Relaxed structures: CuMn2Sn2

The amount of Al in CuMn2Sn2 was varied, by putting it in place of one Sn atom (6-fold site) in cells of 20 and 10 atoms. In each cell the atoms and the lattice relaxed.

CuMn2Sn2 (Pmma), spin-polarized, relaxed in PBEsol:
{"group": "Pmma", "cell": {"a": 5.234, "b": 4.247, "c": 7.224}, "sites": [["Cu", "2d", 0, 0.5, 0.5], ["Mn", "2a", 0, 0, 0], ["Mn", "2e", 0.25, 0, 0.6628], ["Sn", "2e", 0.25, 0, 0.3081], ["Sn", "2f", 0.25, 0.5, 0.8739]]}

CuMn2Sn2 (Pmma), spin-polarized, relaxed in HSE06:
{"group": "Pmma", "cell": {"a": 5.562, "b": 4.456, "c": 7.826}, "sites": [["Cu", "2d", 0, 0.5, 0.5], ["Mn", "2a", 0, 0, 0], ["Mn", "2e", 0.25, 0, 0.6548], ["Sn", "2e", 0.25, 0, 0.3117], ["Sn", "2f", 0.25, 0.5, 0.8639]]}

Al substituting for Sn (6-fold site) in CuMn2Sn2 (Pmma), 12.5% Al, spin-polarized, relaxed in r2SCAN:
{"group": "Fmm2", "cell": {"a": 8.589, "b": 10.744, "c": 15.135}, "sites": [["Al", "4a", 0, 0, 0.557], ["Cu", "8c", 0, 0.1233, 0.3818], ["Cu", "8c", 0, 0.1253, 0.8756], ["Mn", "8b", 0.25, 0.25, 0.2957], ["Mn", "8d", 0.2438, 0, 0.4552], ["Mn", "16e", 0.2459, 0.1229, 0.6233], ["Sn", "4a", 0, 0, 0.0577], ["Sn", "8b", 0.25, 0.25, 0.4698], ["Sn", "8c", 0, 0.2464, 0.6876], ["Sn", "8d", 0.2486, 0, 0.7803]]}

Al substituting for Sn (6-fold site) in CuMn2Sn2 (Pmma), 12.5% Al, spin-polarized, relaxed in PBEsol:
{"group": "Fmm2", "cell": {"a": 8.434, "b": 10.436, "c": 14.285}, "sites": [["Al", "4a", 0, 0, 0.9358], ["Cu", "8c", 0, 0.1237, 0.1204], ["Cu", "8c", 0, 0.1252, 0.625], ["Mn", "8b", 0.25, 0.25, 0.2078], ["Mn", "8d", 0.2434, 0, 0.0405], ["Mn", "16e", 0.2482, 0.1218, 0.8766], ["Sn", "4a", 0, 0, 0.4392], ["Sn", "8b", 0.25, 0.25, 0.0289], ["Sn", "8c", 0, 0.2457, 0.8162], ["Sn", "8d", 0.2495, 0, 0.7207]]}

Al substituting for Sn (6-fold site) in CuMn2Sn2 (Pmma), 12.5% Al, spin-polarized, relaxed in HSE06:
{"group": "Fmm2", "cell": {"a": 8.866, "b": 11.1, "c": 15.497}, "sites": [["Al", "4a", 0, 0, 0.9426], ["Cu", "8c", 0, 0.123, 0.1155], ["Cu", "8c", 0, 0.1251, 0.6239], ["Mn", "8b", 0.25, 0.25, 0.2048], ["Mn", "8d", 0.2425, 0, 0.045], ["Mn", "16e", 0.2444, 0.123, 0.8773], ["Sn", "4a", 0, 0, 0.4432], ["Sn", "8b", 0.25, 0.25, 0.0318], ["Sn", "8c", 0, 0.2484, 0.8126], ["Sn", "8d", 0.2459, 0, 0.719]]}

Al substituting for Sn (6-fold site) in CuMn2Sn2 (Pmma), 25% Al, spin-polarized, relaxed in r2SCAN:
10
Lattice="0 -4.2573 0 -5.3695 0 0 0 0 -7.5174" pbc="T T T"
Mn -2.644 0 -7.47
Mn -0.041 0 -7.47
Al -1.342 -2.129 -6.478
Sn -4.027 0 -5.183
Mn -1.342 0 -4.992
Cu -2.665 -2.129 -3.869
Cu -0.02 -2.129 -3.869
Mn -4.027 0 -2.548
Sn -1.342 0 -2.34
Sn -4.027 -2.129 -0.884

Al substituting for Sn (6-fold site) in CuMn2Sn2 (Pmma), 25% Al, spin-polarized, relaxed in PBEsol:
10
Lattice="0 -4.1665 0 -5.1976 0 0 0 0 -7.1069" pbc="T T T"
Mn -2.533 0 -7.063
Mn -0.066 0 -7.063
Al -1.299 -2.083 -6.211
Sn -3.898 0 -4.93
Mn -1.299 0 -4.774
Cu -2.585 -2.083 -3.623
Cu -0.014 -2.083 -3.623
Mn -3.898 0 -2.378
Sn -1.299 0 -2.19
Sn -3.898 -2.083 -0.786

Al substituting for Sn (6-fold site) in CuMn2Sn2 (Pmma), 25% Al, spin-polarized, relaxed in HSE06:
10
Lattice="0 -4.3587 0 -5.5302 0 0 0 0 -7.7501" pbc="T T T"
Mn -2.719 0 -7.689
Mn -0.046 0 -7.689
Al -1.383 -2.179 -6.683
Sn -4.148 0 -5.32
Mn -1.383 0 -5.141
Cu -2.731 -2.179 -4.034
Cu -0.034 -2.179 -4.034
Mn -4.148 0 -2.621
Sn -1.383 0 -2.424
Sn -4.148 -2.179 -0.865
